Relaxed structures: PtPdSi2

A uniaxial stress strained PtPdSi2 along [100]. Positive strain is tensile. Indices refer to the conventional cell of the ordered crystal (Pmn21). The atoms and the rest of the lattice relaxed, so that the only stress is the imposed one.

PtPdSi2 (Pmn21), -1% uniaxial strain along [100], relaxed in PBEsol (VASP):
{"group": "Pmn2_1", "cell": {"a": 3.524, "b": 5.565, "c": 5.992}, "sites": [["Pd", "2a", 0, 0.2533, 0.6911], ["Pt", "2a", 0, 0.7519, 0.8091], ["Si", "2a", 0, 0.4256, 0.0793], ["Si", "2a", 0, 0.9312, 0.4205]]}

PtPdSi2 (Pmn21), -0.5% uniaxial strain along [100], relaxed in PBEsol (VASP):
{"group": "Pmn2_1", "cell": {"a": 3.542, "b": 5.554, "c": 5.979}, "sites": [["Pd", "2a", 0, 0.2532, 0.691], ["Pt", "2a", 0, 0.7519, 0.8091], ["Si", "2a", 0, 0.4255, 0.0803], ["Si", "2a", 0, 0.931, 0.4196]]}

PtPdSi2 (Pmn21), +0.5% uniaxial strain along [100], relaxed in PBEsol (VASP):
{"group": "Pmn2_1", "cell": {"a": 3.577, "b": 5.535, "c": 5.954}, "sites": [["Pd", "2a", 0, 0.253, 0.6908], ["Pt", "2a", 0, 0.7519, 0.8093], ["Si", "2a", 0, 0.4251, 0.0822], ["Si", "2a", 0, 0.9308, 0.4177]]}

PtPdSi2 (Pmn21), +1% uniaxial strain along [100], relaxed in PBEsol (VASP):
{"group": "Pmn2_1", "cell": {"a": 3.595, "b": 5.525, "c": 5.941}, "sites": [["Pd", "2a", 0, 0.253, 0.6907], ["Pt", "2a", 0, 0.7519, 0.8093], ["Si", "2a", 0, 0.425, 0.0832], ["Si", "2a", 0, 0.9308, 0.4168]]}

PtPdSi2 (Pmn21), +1% uniaxial strain along [100], other dimensions held, relaxed in PBEsol (VASP):
{"group": "Pmn2_1", "cell": {"a": 3.595, "b": 5.545, "c": 5.966}, "sites": [["Pd", "2a", 0, 0.2523, 0.6911], ["Pt", "2a", 0, 0.7511, 0.8089], ["Si", "2a", 0, 0.4256, 0.0828], ["Si", "2a", 0, 0.9315, 0.4173]]}
